Relaxed structures: Ge2NiF6

In Ge2NiF6, every F atom was replaced by H or Cl. Each began in the structure of Ge2NiF6, and the atoms and the lattice relaxed within its symmetry.

Ge2NiF6 (P-3), spin-polarized, relaxed in rVV10 (VASP) (doubtful):
{"group": "P-3", "cell": {"a": 5.834, "c": 4.045}, "sites": [["F", "6g", 0.1145, 0.7552, 0.2242], ["Ge", "2d", "1/3", "2/3", 0.9004], ["Ni", "1a", 0, 0, 0]]}

Ge2NiF6 (P-3), spin-polarized, relaxed in LDA (VASP):
{"group": "P-3", "cell": {"a": 5.642, "c": 3.988}, "sites": [["F", "6g", 0.1237, 0.7642, 0.2225], ["Ge", "2d", "1/3", "2/3", 0.904], ["Ni", "1a", 0, 0, 0]]}

Ge2NiCl6 (P-3), spin-polarized, relaxed in LDA (VASP):
{"group": "P-3", "cell": {"a": 6.436, "c": 5.509}, "sites": [["Cl", "6g", 0.0825, 0.7487, 0.2392], ["Ge", "2d", "1/3", "2/3", 0.9684], ["Ni", "1a", 0, 0, 0]]}

Ge2NiCl6 (P-3), spin-polarized, relaxed in r2SCAN+rVV10 (VASP):
{"group": "P-3", "cell": {"a": 6.618, "c": 5.736}, "sites": [["Cl", "6g", 0.1034, 0.7669, 0.239], ["Ge", "2d", "1/3", "2/3", 0.9913], ["Ni", "1a", 0, 0, 0]]}
